Tetragonal Ti2W2Ru6CoNi5 from first principles

Ti2W2Ru6CoNi5 was modelled from TiWRu3Co3 (P-4m2; itself made from TaCo3 by substitution) by replacing 83.3% of the Co by Ni in an ordered pattern.

The geometry is from r2SCAN (VASP, 450 eV cutoff) under symmetry constraints. Values from the machine-learned potential PET-OMat-S follow a separate relaxation.

Computing times, on virtual CPUs of a shared Intel Xeon server
Method | k-points | One run
r2SCAN (VASP) | 6×6×6 | 2.6 min on 16 CPUs
PET-OMat-S | n/a | under 1 s on 1 CPU
One run is the wall time to compute the 16-atom cell from scratch, at fixed geometry with those k-points, plus any analysis of its bands, orbitals and charges, which differs between methods.

The properties listed below are for a state with no moment on Co or Ni. The density of states is a broadened average over interpolated bands, and can be 20% or more from the value at the Fermi level itself.

data_Ti2W2Ru6CoNi5
_symmetry_space_group_name_H-M 'I-42m'
_symmetry_Int_Tables_number 121
_cell_length_a 5.248
_cell_length_b 5.248
_cell_length_c 14.9
_cell_angle_alpha 90
_cell_angle_beta 90
_cell_angle_gamma 90
loop_
_atom_site_label
_atom_site_fract_x
_atom_site_fract_y
_atom_site_fract_z
Ti1 0 0.5 0.25
Ni1 0 0 0
Co1 0 0 0.5
Ni2 0.2504 0.2504 0.1195
Ru1 0.2484 0.2484 0.3788
Ru2 0 0 0.2487
W1 0 0.5 0

Method | Formation energy (eV/atom) | Volume per atom (Å³) | Bulk modulus (GPa) | Density of states within 0.4 eV of E_F (states/eV per atom)
r2SCAN | −0.189 | 12.82 | n/a | 0.84
PET-OMat-S | −0.212 | 13.07 | 236 | n/a

It has no band gap in r2SCAN, and the states at the Fermi level are mainly Ru d and Ni d.

At 0 K, PET-OMat-S finds no imaginary vibration in a supercell of 64 atoms.